Tetragonal Na3VF7 from first principles

The starting structure is that of K3SiF7 (P4/mbm), with Si replaced by V, and K replaced by Na.

Method
VASP relaxed the atoms and the lattice in PBE+U, with PBE PAW potentials (F, Na_pv, V_pv), a 520 eV cutoff, Gaussian smearing of 0.05 eV, U = 3.25 eV on V d and 3×3×4 k-points along the computed cell's own vectors. r2SCAN was run once at that geometry, with no U, from the same starting spins. The spins are collinear and spin–orbit coupling is left out, so no moment has an orbital part. An atom's moment is the part within a sphere round it, so the atoms' moments needn't add up to the cell's. In a test, such moments on V to Ni lay typically 0.2 to 0.4 μB from measured ordered moments. In a test, a search of spin orders like the one below ended with antiparallel spins for three in four known antiferromagnets, and with parallel ones for seven in eight ferromagnets.

Computing times, on virtual CPUs of a shared Intel Xeon server
Method | k-points | Work | Runs | Total CPU time
PBE+U (VASP) | 3×3×4 | 1 cell of 22 atoms, relaxed | 4 | 50 min
r2SCAN (VASP) | 3×3×4 | 1 cell of 22 atoms, fixed geometry | 1 | 40 min
A total includes any relaxation, mostly from another method's geometry, and further runs for band edges, spin states, other properties or references, whose cells and meshes can differ.

A machine-learned potential finds that the relaxed structure, once disturbed, distorts and gains about 79 meV per atom or more. The PBE+U formation energy is against the pure elements, each relaxed by the same method but with no U on V. It includes the fitted corrections of Wang et al. (2021) that the Materials Project uses: −0.462 eV for each F and −1.700 eV for each V. In a test on known compounds, such values lay typically 0.05 eV per atom from measured enthalpies, and over 0.18 in one case of ten. It doesn't show whether the crystal is stable against other compounds.

Results
Net spin moment of the 22-atom cell: PBE+U gives 2.00 μB, r2SCAN gives 2.00 μB
Formation energy: PBE+U gives −2.976 eV/atom
Volume: PBE+U gives 14.02 Å³ per atom

In PBE+U the state given has parallel spins, and a gap at the computed k-points. Its spins started with sizes of 3 μB on V. The crystal was first relaxed from a start with parallel spins, and one other pattern of signs was then tried at that geometry. The first state is the one given. The other had antiparallel spins that cancel, and lay within 1 meV per atom of V of it, above or below. So small a difference leaves the true order open. The relaxation kept the symmetry of the atoms and their starting spins. Any distortions of under 0.02 Å were then averaged out.

Structure
The crystal is tetragonal, P4/mbm (No. 127), with a = 7.675 Å, c = 5.235 Å. These and the sites are of the conventional cell, and the computed one has 22 atoms.

Element | Site | Position | Spin moment in PBE+U (μB) | Spin moment in r2SCAN (μB)
F | 8k | 0.3800, 0.1200, 0.2529 | 0.00 | −0.01
F | 2b | 0, 0, 1/2 | 0.00 | 0.00
F | 4g | 0.1738, 0.3262, 0 | 0.01 | 0.01
Na | 4h | 0.2030, 0.2970, 1/2 | 0.00 | 0.00
Na | 2a | 0, 0, 0 | 0.00 | 0.00
V | 2d | 0, 1/2, 0 | 0.98 | 0.96